Na5Li3 (Im-3m)

This crystal was derived from Na (Im-3m) by replacing 37.5% of the Na by Li in an ordered pattern.

We optimised the atoms and lattice with plane-wave PBEsol in GPAW, keeping the symmetry. For comparison we relaxed it with the hybrid HSE06 (VASP), the machine-learned potential PET-OMat-S and r2SCAN (GPAW).

Computing times, on virtual CPUs of a shared AMD EPYC server
Method | k-points | One run
PBEsol (GPAW) | 7×7×7 | 33 s on 2 CPUs
r2SCAN (GPAW) | 7×7×7 | 5 min on 6 CPUs
mBEEF (VASP) | 7×7×7 | not given
HSE06 (VASP) | 6×6×6 | not given
PET-OMat-S | n/a | under 1 s on 1 CPU
One run is the wall time to compute the 8-atom cell from scratch, at fixed geometry with those k-points, plus any analysis of its bands, orbitals and charges, which differs between methods. HSE06 (VASP) takes its exact exchange from every second k-point along each axis.

PBEsol: This metal's shear constants change too much with the k-mesh or smearing to give. HSE06 tends to make a metal's bands too wide and its moments too large, so a GGA is often nearer to measurement. The density of states is a broadened average over interpolated bands, and can be 20% or more from the value at the Fermi level itself.

data_Na5Li3
_symmetry_space_group_name_H-M 'Im-3m'
_symmetry_Int_Tables_number 229
_cell_length_a 7.853
_cell_length_b 7.853
_cell_length_c 7.853
_cell_angle_alpha 90
_cell_angle_beta 90
_cell_angle_gamma 90
loop_
_atom_site_label
_atom_site_fract_x
_atom_site_fract_y
_atom_site_fract_z
Li1 0 0 0.5
Na1 0.25 0.25 0.25
Na2 0 0 0

At 0 K, PET-OMat-S finds no imaginary vibration in a supercell of 64 atoms. Its PBEsol energy of mixing from Na and Li in the Im-3m structure is +45 meV/atom.

Property | Method and value
Volume per atom (Å³) | PBEsol gives 30.27, HSE06 gives 31.24, PET-OMat-S gives 30.48, r2SCAN gives 31.55
Bulk modulus (GPa) | PBEsol gives 9, PET-OMat-S gives 9, r2SCAN gives 9
Density of states within 0.4 eV of E_F (states/eV per atom) | PBEsol gives 0.46, HSE06 gives 0.39, r2SCAN gives 0.43

It has no band gap in PBEsol. It has none in HSE06 either.